Relaxed structures: Sr2LuNbO6

One point defect at a time was put into Sr2LuNbO6: Sr vacancy; Lu vacancy. The perfect cell has 40 atoms. Its lattice was held, and the atoms relaxed.

Sr2LuNbO6 (P21/c), relaxed in r2SCAN:
{"group": "P2_1/c", "cell": {"a": 5.774, "b": 5.826, "c": 10.004, "beta": 125.1}, "sites": [["Lu", "2a", 0, 0, 0], ["Nb", "2d", 0.5, 0, 0.5], ["O", "4e", 0.1878, 0.0194, 0.2625], ["O", "4e", 0.2648, 0.7023, 0.0383], ["O", "4e", 0.3402, 0.2255, 0.0406], ["Sr", "4e", 0.2568, 0.0327, 0.7498]]}

Sr2LuNbO6 (P21/c), relaxed in r2SCAN+D3(BJ)-ATM:
{"group": "P2_1/c", "cell": {"a": 5.762, "b": 5.813, "c": 9.983, "beta": 125.11}, "sites": [["Lu", "2a", 0, 0, 0], ["Nb", "2d", 0.5, 0, 0.5], ["O", "4e", 0.1871, 0.0194, 0.2624], ["O", "4e", 0.2645, 0.702, 0.0386], ["O", "4e", 0.3408, 0.2249, 0.0408], ["Sr", "4e", 0.2568, 0.0329, 0.7498]]}

A neutral Sr vacancy in Sr2LuNbO6 (P21/c), 40-atom cell, spin-polarized, relaxed in r2SCAN:
39
Lattice="5.7739 5.8264 0 -5.7739 5.8264 0 -5.7528 0 8.1847" pbc="T T T"
Lu -0.008 0.021 0.023
Nb 2.886 2.968 0.005
Lu -0.005 5.716 0.047
O 1.235 7.508 0.088
O 1.837 4.581 0.219
O -4.301 7.445 0.2
O -4.071 4.505 0.322
O -2.836 2.663 1.915
O -2.44 8.672 1.942
Sr -2.928 6.066 2.025
Sr 0.103 8.833 2.021
Sr 2.869 5.968 2.054
O -6.205 5.611 2.155
O -0.344 5.992 2.175
O -4.181 4.615 3.764
O 1.645 4.763 3.905
Nb -5.759 5.821 4.039
O -4.502 7.294 3.961
O 1.198 7.465 3.98
Lu -2.814 2.927 4.061
Nb -0.009 5.789 4.073
Lu -2.923 8.769 4.063
O -6.949 4.231 4.445
O -7.303 7.016 4.388
O -1.541 7.082 4.413
O -1.192 4.328 4.5
Sr -5.766 2.745 6.09
Sr -8.632 5.689 6.129
Sr -2.881 5.707 6.091
O -5.433 5.756 6.06
O 0.4 5.986 6.073
Sr -5.819 8.497 6.148
O -3.212 3.032 6.227
O -3.329 8.85 6.222
O -7.155 4.12 7.839
O -7.42 7.139 7.886
O -1.732 7.135 7.874
O -6.982 9.882 7.887
Nb -2.86 8.747 8.152

A neutral Sr vacancy in Sr2LuNbO6 (P21/c), 40-atom cell, spin-polarized, relaxed in PBEsol:
39
Lattice="5.7385 5.8066 0.001 -5.7385 5.8066 -0.001 -5.7162 0 8.1394" pbc="T T T"
Lu -0.011 0.014 0.023
Nb 2.856 2.931 0.013
Lu -0.006 5.699 0.048
O 1.238 7.5 0.134
O 1.432 1.63 0.207
O 1.844 4.582 0.221
O -4.038 4.506 0.334
O -2.74 2.695 1.903
O -2.416 8.613 1.935
Sr -2.927 6.047 2.028
Sr 2.854 5.985 2.029
Sr 0.094 8.806 2.007
O -6.181 5.581 2.145
O -0.39 5.949 2.163
O -4.147 4.592 3.742
O 1.659 4.769 3.868
O -4.465 7.257 3.892
O 1.175 7.457 3.899
Lu -2.793 2.915 4.041
Nb -5.733 5.776 4.042
Lu -2.912 8.74 4.043
Nb 0.004 5.775 4.056
O -6.901 4.197 4.428
O -7.269 6.984 4.374
O -1.533 7.067 4.414
O -1.181 4.312 4.492
O -5.36 5.778 6.025
O 0.408 5.969 6.041
Sr -5.728 2.712 6.056
Sr -8.58 5.655 6.112
Sr -2.849 5.653 6.078
Sr -5.796 8.439 6.139
O -3.213 3.021 6.187
O -3.345 8.834 6.181
O -7.104 4.112 7.739
O -7.364 7.124 7.813
O -1.719 7.109 7.817
O -6.94 9.849 7.837
Nb -2.843 8.713 8.11

A neutral Sr vacancy in Sr2LuNbO6 (P21/c), 40-atom cell, spin-polarized, relaxed in r2SCAN+D3(BJ)-ATM:
39
Lattice="5.762 5.8132 -0.0002 -5.762 5.8132 0.0002 -5.7412 0 8.1673" pbc="T T T"
Lu -0.009 0.021 0.025
Nb 2.878 2.957 0.006
Lu -0.005 5.704 0.047
O 1.232 7.496 0.089
O 1.457 1.624 0.209
O 1.836 4.576 0.219
O -4.062 4.5 0.322
O -2.815 2.666 1.914
O -2.429 8.653 1.939
Sr 2.862 5.958 2.049
Sr -2.921 6.051 2.02
Sr 0.102 8.813 2.017
O -6.198 5.592 2.148
O -0.347 5.977 2.169
O -4.168 4.606 3.753
O 1.644 4.753 3.894
O -4.498 7.284 3.94
Nb -5.747 5.807 4.031
O 1.194 7.45 3.968
Lu -2.805 2.92 4.054
Nb -0.01 5.774 4.064
Lu -2.918 8.748 4.053
O -6.933 4.216 4.433
O -7.292 6.996 4.38
O -1.541 7.062 4.405
O -1.185 4.313 4.499
O -5.419 5.742 6.045
Sr -5.757 2.74 6.082
Sr -8.611 5.672 6.12
Sr -2.875 5.689 6.083
O 0.405 5.977 6.061
Sr -5.804 8.473 6.139
O -3.213 3.023 6.213
O -3.322 8.83 6.206
O -7.138 4.112 7.817
O -7.408 7.121 7.868
O -1.729 7.116 7.855
O -6.968 9.862 7.864
Nb -2.855 8.725 8.139

A neutral Lu vacancy in Sr2LuNbO6 (P21/c), 40-atom cell, spin-polarized, relaxed in r2SCAN:
{"group": "P-1", "cell": {"a": 8.203, "b": 8.203, "c": 10.004, "alpha": 113.88, "beta": 113.88, "gamma": 90.52}, "sites": [["Lu", "1g", 0, 0.5, 0.5], ["Lu", "2i", 0.2542, 0.2463, 0.0017], ["Nb", "1b", 0, 0, 0.5], ["Nb", "1h", 0.5, 0.5, 0.5], ["Nb", "2i", 0.2343, 0.7394, 0.9716], ["O", "2i", 0.0172, 0.2159, 0.4546], ["O", "2i", 0.0252, 0.7301, 0.0306], ["O", "2i", 0.0934, 0.5544, 0.7546], ["O", "2i", 0.1745, 0.1443, 0.7413], ["O", "2i", 0.1941, 0.9722, 0.9754], ["O", "2i", 0.2075, 0.9397, 0.4579], ["O", "2i", 0.2832, 0.551, 0.5443], ["O", "2i", 0.3122, 0.5337, 0.0411], ["O", "2i", 0.3349, 0.3598, 0.262], ["O", "2i", 0.3956, 0.8416, 0.2169], ["O", "2i", 0.453, 0.7622, 0.9387], ["O", "2i", 0.4826, 0.2713, 0.5143], ["Sr", "2i", 0.1639, 0.0877, 0.2657], ["Sr", "2i", 0.1675, 0.6294, 0.2521], ["Sr", "2i", 0.3642, 0.3732, 0.731], ["Sr", "2i", 0.3731, 0.8922, 0.7184]]}

A neutral Lu vacancy in Sr2LuNbO6 (P21/c), 40-atom cell, spin-polarized, relaxed in PBEsol:
{"group": "P-1", "cell": {"a": 8.164, "b": 8.164, "c": 9.946, "alpha": 113.82, "beta": 113.82, "gamma": 90.68}, "sites": [["Lu", "1g", 0, 0.5, 0.5], ["Lu", "2i", 0.2503, 0.2407, 0.997], ["Nb", "1b", 0, 0, 0.5], ["Nb", "1h", 0.5, 0.5, 0.5], ["Nb", "2i", 0.2401, 0.7428, 0.9812], ["O", "2i", 0.025, 0.7253, 0.0313], ["O", "2i", 0.0257, 0.2181, 0.4594], ["O", "2i", 0.0979, 0.5544, 0.7541], ["O", "2i", 0.1769, 0.9579, 0.9496], ["O", "2i", 0.1808, 0.1385, 0.7387], ["O", "2i", 0.2015, 0.9272, 0.4506], ["O", "2i", 0.2798, 0.5545, 0.5382], ["O", "2i", 0.3054, 0.5208, 0.0317], ["O", "2i", 0.338, 0.3437, 0.2602], ["O", "2i", 0.3898, 0.8803, 0.2168], ["O", "2i", 0.4588, 0.7632, 0.9435], ["O", "2i", 0.4868, 0.2853, 0.5357], ["Sr", "2i", 0.1653, 0.6172, 0.2474], ["Sr", "2i", 0.1721, 0.0881, 0.2717], ["Sr", "2i", 0.3675, 0.8886, 0.7227], ["Sr", "2i", 0.3688, 0.3835, 0.7464]]}

A neutral Lu vacancy in Sr2LuNbO6 (P21/c), 40-atom cell, spin-polarized, relaxed in r2SCAN+D3(BJ)-ATM:
{"group": "P-1", "cell": {"a": 8.185, "b": 8.185, "c": 9.983, "alpha": 113.88, "beta": 113.88, "gamma": 90.51}, "sites": [["Lu", "1g", 0, 0.5, 0.5], ["Lu", "2i", 0.2546, 0.2466, 0.0018], ["Nb", "1b", 0, 0, 0.5], ["Nb", "1h", 0.5, 0.5, 0.5], ["Nb", "2i", 0.2342, 0.7392, 0.9714], ["O", "2i", 0.0162, 0.2157, 0.4539], ["O", "2i", 0.0248, 0.7294, 0.0302], ["O", "2i", 0.093, 0.5536, 0.7545], ["O", "2i", 0.1741, 0.1452, 0.7415], ["O", "2i", 0.1938, 0.9727, 0.9759], ["O", "2i", 0.2085, 0.9409, 0.4586], ["O", "2i", 0.2835, 0.551, 0.5451], ["O", "2i", 0.3133, 0.534, 0.0415], ["O", "2i", 0.3342, 0.3602, 0.262], ["O", "2i", 0.3951, 0.8408, 0.2172], ["O", "2i", 0.4529, 0.763, 0.9384], ["O", "2i", 0.4827, 0.2704, 0.5136], ["Sr", "2i", 0.1631, 0.0878, 0.265], ["Sr", "2i", 0.1677, 0.6302, 0.2523], ["Sr", "2i", 0.3637, 0.373, 0.7302], ["Sr", "2i", 0.374, 0.8928, 0.7186]]}
